Relaxed structures: In2Al2Se3Te3

Sheets with different numbers of (001) layers were taken from layered In2Al2Se3Te3, stacked as in the bulk. Indices refer to the conventional cell of the ordered crystal (Pm). Each sheet stands free in vacuum, and its atoms and in-plane lattice relaxed.

A sheet of In2Al2Se3Te3 (Pm), 1 layer, relaxed in PBE+D3(BJ) (VASP):
10
Lattice="7.0145 0 0 0 3.9185 0 0 0 19.9118" pbc="T T F"
Te 6.284 1.959 6.449
Se 2.329 0 7.116
In 4.82 0 7.845
Al 1.321 1.959 8.354
Te 6.68 0 9.966
Se 3.007 1.959 10.199
Al 2.475 0 11.864
In 5.868 1.959 12.13
Se 4.473 0 13.271
Te 1.323 1.959 13.423

A sheet of In2Al2Se3Te3 (Pm), 2 layers, relaxed in PBE+D3(BJ) (VASP):
20
Lattice="7.02 0 0 0 3.9209 0 0 0 29.692" pbc="T T F"
Te 6.219 1.96 6.462
Se 2.279 0 7.087
In 4.762 0 7.867
Al 1.274 1.96 8.321
Te 6.656 0 9.973
Se 2.982 1.96 10.149
Al 2.45 0 11.808
In 5.865 1.96 12.131
Se 4.436 0 13.238
Te 1.336 1.96 13.39
Te 5.736 1.96 16.277
Se 1.779 0 16.902
In 4.26 0 17.655
Al 0.782 1.96 18.144
Te 6.135 0 19.766
Se 2.455 1.96 19.993
Al 1.936 0 21.663
In 5.345 1.96 21.925
Se 3.942 0 23.058
Te 0.79 1.96 23.226
